Ti4InC2As (P-6m2)

Ti4InC2As was derived from V4InC2As (P-6m2) by replacing V by Ti.

r2SCAN: meta-GGA DFT (our DFT code), gave the structure
HSE06: hybrid DFT (our DFT code), relaxed for itself
PBEsol: plane-wave DFT (our DFT code), relaxed for itself

Computing times, on virtual CPUs of a shared Intel Xeon server
Method | k-points | One run
r2SCAN (our DFT code) | 13×13×3 | 79 s on 1 CPU
PBEsol (our DFT code) | 13×13×3 | 43 s on 1 CPU
r2SCAN-L (VASP) | 13×13×3 | not given
r2SCAN+D3(BJ)-ATM (our DFT code) | 13×13×3 | 41 s on 1 CPU
HSE06 (our DFT code) | 11×11×3 | 52 s on 6 CPUs
HSE12s (our DFT code) | 11×11×3 | 66 s on 6 CPUs
PBEsol+DMFT (w2dynamics) | 18×18×4 | not given
One run is the wall time to compute the 8-atom cell from scratch, at fixed geometry with those k-points, plus any analysis of its bands, orbitals and charges, which differs between methods. DMFT's k-points and times are for primitive cells, which can have fewer atoms, and one run covers its bands and all the iterations of its loop.

The formation energy's elemental references include diamond-cubic C. The resistivity is only the part that phonons cause in a perfect, ordered crystal, by the Boltzmann equation with harmonic phonons and no thermal expansion. In tests, half of 74 compounds measured 1.1 to 2 times r2SCAN's value, or 1.2 to 2.1 times PBEsol's, in part from their defects. A quarter measured more, carbides often several times as much, and a few about a third less than was computed. The mean over directions is the inverse of the mean conductivity, and is near a polycrystal's value. HSE06 tends to make a metal's bands too wide and its moments too large, so a GGA is often nearer to measurement.

data_Ti4InC2As
_symmetry_space_group_name_H-M 'P-6m2'
_symmetry_Int_Tables_number 187
_cell_length_a 3.165
_cell_length_b 3.165
_cell_length_c 13.059
_cell_angle_alpha 90
_cell_angle_beta 90
_cell_angle_gamma 120
loop_
_atom_site_label
_atom_site_fract_x
_atom_site_fract_y
_atom_site_fract_z
C1 0.3333 0.6667 0.2682
Ti1 0.6667 0.3333 0.3565
Ti2 0 0 0.1848
As1 0 0 0.5
In1 0.6667 0.3333 0

Property | r2SCAN | HSE06 | PBEsol
Formation energy (eV/atom) | −0.934 | −0.924 | −0.872
Volume per atom (Å³) | 14.17 | 13.96 | 13.81
Resistivity from phonons at 300 K (mean over directions), in μΩ cm | 25.5 | n/a | 35.0
Bulk modulus (GPa) | n/a | n/a | 155

It has no band gap in r2SCAN, and the states at the Fermi level are mainly Ti d. It has none in HSE06 or HSE12s either. Dynamical mean-field theory (PBEsol+DMFT in w2dynamics; U = 3.7 eV and J = 0.57 eV on Ti d; a static U of 2 eV on As p) describes the paramagnet at 600 K. Such results depend on U and J, and some true Mott insulators stay metals. The paramagnet is a Fermi liquid. It has a mass enhancement of 1.1 and no large unscreened d moment.

At 0 K, r2SCAN finds no imaginary vibration in a supercell of 400 atoms.